Relaxed structures: MnCoSb

Films of MnCoSb with (110) faces were cut to different thicknesses. Each has the bulk's composition, and bare surfaces. Indices refer to the conventional cell of the ordered crystal (F-43m). The in-plane lattice was held at the bulk's, and all atoms relaxed.

The (110) surface of MnCoSb (F-43m), 4.1 Å film, spin-polarized, relaxed in PBE (Quantum ESPRESSO):
6
Lattice="5.8282 0 0 0 4.1211 0 0 0 15.0572" pbc="T T F"
Sb 2.939 2.061 6.217
Co 4.459 0 6.728
Mn 5.715 2.061 6.793
Mn 2.801 0 8.264
Co 1.545 2.061 8.33
Sb 0.025 0 8.84

The (110) surface of MnCoSb (F-43m), 6.2 Å film, spin-polarized, relaxed in PBE (Quantum ESPRESSO):
9
Lattice="5.8282 0 0 0 4.1211 0 0 0 17.1145" pbc="T T F"
Sb 2.896 2.061 6.39
Co 4.316 0 6.573
Mn 5.745 2.061 6.623
Sb 0.096 0 8.557
Mn 3.038 0 8.557
Co 1.551 2.061 8.557
Co 4.316 0 10.541
Mn 5.745 2.061 10.491
Sb 2.896 2.061 10.724

The (110) surface of MnCoSb (F-43m), 8.2 Å film, spin-polarized, relaxed in PBE (Quantum ESPRESSO):
12
Lattice="5.8282 0 0 0 4.1211 0 0 0 19.1717" pbc="T T F"
Sb 2.832 2.061 6.317
Co 4.349 0 6.636
Mn 5.739 2.061 6.617
Mn 2.975 0 8.504
Co 1.514 2.061 8.535
Sb 0.076 0 8.601
Co 4.428 0 10.637
Sb 2.99 2.061 10.57
Mn 0.061 2.061 10.667
Co 1.434 2.061 12.535
Mn 2.825 0 12.554
Sb 5.746 0 12.854

The (110) surface of MnCoSb (F-43m), 10.3 Å film, spin-polarized, relaxed in PBE (Quantum ESPRESSO):
15
Lattice="5.8282 0 0 0 4.1211 0 0 0 21.2289" pbc="T T F"
Sb 2.826 2.061 6.322
Co 4.331 0 6.647
Mn 5.732 2.061 6.614
Mn 2.967 0 8.524
Co 1.513 2.061 8.54
Sb 0.07 0 8.594
Co 4.397 0 10.614
Mn 0.032 2.061 10.614
Sb 2.949 2.061 10.614
Sb 0.07 0 12.635
Mn 2.967 0 12.705
Co 1.513 2.061 12.689
Co 4.331 0 14.582
Mn 5.732 2.061 14.615
Sb 2.826 2.061 14.907
